Relaxed structures: WMoIrAg

In WMoIrAg, every W atom was replaced by Ti, Nb or Ta. Each began in the structure of WMoIrAg, and the atoms and the lattice relaxed within its symmetry.

NbMoIrAg (Pmm2), held on the lattice of WMoIrAg, relaxed in LDA (VASP):
{"group": "Pmm2", "cell": {"a": 2.738, "b": 4.445, "c": 4.89}, "sites": [["Ag", "1d", 0.5, 0.5, 0.3338], ["Ir", "1c", 0.5, 0, 0.6641], ["Mo", "1a", 0, 0, 0.169], ["Nb", "1b", 0, 0.5, 0.8331]]}
